Relaxed structures: ZrTaC2

Films of ZrTaC2 with (11-20) faces were cut to different thicknesses. Each has the bulk's composition, and bare surfaces. Indices refer to the conventional cell of the ordered crystal (R-3m). On the cubic axes of the simpler crystal in which Zr and Ta aren't told apart, (11-20) is of the type {110}. The in-plane lattice was held at the bulk's, and all atoms relaxed.

The (11-20) surface of ZrTaC2 (R-3m), 4.8 Å film, relaxed in PBEsol (GPAW):
12
Lattice="5.5836 -0.0005 0 -1.843 5.2424 0 0 0 16.2103" pbc="T T F"
C 0.796 1.342 6.516
C 2.945 3.9 6.516
Zr 2.792 0 6.569
Ta -0.922 2.621 6.704
Ta 0 0 8.105
C 3.749 1.283 8.105
Zr 1.87 2.621 8.105
C -0.009 3.959 8.105
Ta -0.922 2.621 9.506
Zr 2.792 0 9.641
C 0.796 1.342 9.694
C 2.945 3.9 9.694

The (11-20) surface of ZrTaC2 (R-3m), 6.4 Å film, relaxed in PBEsol (GPAW):
16
Lattice="5.5836 -0.0005 0 -1.843 5.2424 0 0 0 17.8154" pbc="T T F"
C 0.804 1.35 6.54
C 2.937 3.892 6.54
Zr 2.792 0 6.558
Ta -0.922 2.621 6.775
Ta 0 0 7.953
C 3.765 1.308 8.061
Zr 1.87 2.621 8.06
C -0.025 3.934 8.061
Zr 2.792 0 9.755
C 0.897 1.313 9.755
C 2.844 3.929 9.755
Ta -0.922 2.621 9.863
Ta 0 0 11.041
C 3.858 1.271 11.276
Zr 1.87 2.621 11.258
C -0.118 3.971 11.276

The (11-20) surface of ZrTaC2 (R-3m), 8.0 Å film, relaxed in PBEsol (GPAW):
20
Lattice="5.5836 -0.0005 0 -1.843 5.2424 0 0 0 19.4206" pbc="T T F"
C 0.799 1.343 6.541
C 2.941 3.899 6.541
Zr 2.792 0 6.57
Ta -0.922 2.621 6.748
Ta 0 0 8.039
C 3.765 1.309 8.067
Zr 1.87 2.621 8.071
C -0.025 3.933 8.067
Zr 2.792 0 9.71
C 0.872 1.29 9.71
Ta -0.922 2.621 9.71
C 2.869 3.952 9.71
Zr 1.87 2.621 11.349
Ta 0 0 11.382
C 3.765 1.309 11.353
C -0.025 3.933 11.353
Ta -0.922 2.621 12.673
Zr 2.792 0 12.85
C 0.799 1.343 12.879
C 2.941 3.899 12.879

The (11-20) surface of ZrTaC2 (R-3m), 9.6 Å film, relaxed in PBEsol (GPAW):
24
Lattice="5.5836 -0.0005 0 -1.843 5.2424 0 0 0 21.0257" pbc="T T F"
Zr 2.792 0 6.541
C 0.798 1.345 6.541
C 2.943 3.897 6.541
Ta -0.922 2.621 6.742
Ta 0 0 8.026
C 3.767 1.312 8.066
Zr 1.87 2.621 8.078
C -0.027 3.93 8.066
Zr 2.792 0 9.704
C 0.872 1.29 9.713
C 2.868 3.952 9.713
Ta -0.922 2.621 9.772
Ta 0 0 11.254
C 3.79 1.331 11.313
Zr 1.87 2.621 11.321
C -0.049 3.911 11.313
Zr 2.792 0 12.948
C 0.895 1.309 12.96
Ta -0.922 2.621 13
C 2.846 3.933 12.96
Ta 0 0 14.284
C 3.864 1.276 14.484
Zr 1.87 2.621 14.485
C -0.124 3.966 14.484
